Sc2Ge2Te5 (P3m1)

Sc2Ge2Te5 was derived from Sc2Ge2Te5 (P-3m1; itself made from Ge2Sb2Te5 by substitution) by rearranging the Sc and Ge atoms into a pattern of space group P3m1.

How was it computed?
Structure relaxed by rev-vdW-DF2 in the program Quantum ESPRESSO.

Computing times, on virtual CPUs of a shared server
Method | k-points | One run
rev-vdW-DF2 (Quantum ESPRESSO) | 9×9×1 | 2.7 min on 8 CPUs
One run is the wall time to compute the 18-atom cell from scratch, at fixed geometry with those k-points, plus any analysis of its bands, orbitals and charges, which differs between methods.

The density of states is a broadened average over interpolated bands, and can be 20% or more from the value at the Fermi level itself.

Where are the atoms?
The crystal is trigonal, P3m1 (No. 156), with a = 4.094 Å, c = 35.537 Å. Its sites are Sc 1a (0, 0, 0.3422), 1c (2/3, 1/3, 0.9488), 1b (1/3, 2/3, 0.0520), 1b (1/3, 2/3, 0.5495); Ge 1a (0, 0, 0.8327), 1a (0, 0, 0.1679), 1a (0, 0, 0.6654), 1c (2/3, 1/3, 0.4462); Te 1a (0, 0, 0.0004), 1a (0, 0, 0.4968), 1b (1/3, 2/3, 0.3964), 1b (1/3, 2/3, 0.9031), 1c (2/3, 1/3, 0.0976), 1c (2/3, 1/3, 0.5945), 1c (2/3, 1/3, 0.2985), 1c (2/3, 1/3, 0.7910), 1b (1/3, 2/3, 0.2097), 1b (1/3, 2/3, 0.7072).

What does the calculation predict?
Property | rev-vdW-DF2
Formation energy (eV/atom) | −0.696
Volume per atom (Å³) | 28.66
Density of states within 0.4 eV of E_F (states/eV per atom) | 0.24

It has no band gap in rev-vdW-DF2, and the states at the Fermi level are mainly Sc d and Te p.

What is known of its stability?
In rev-vdW-DF2 another ordering, of space group P-3m1, lies 4 meV/atom lower.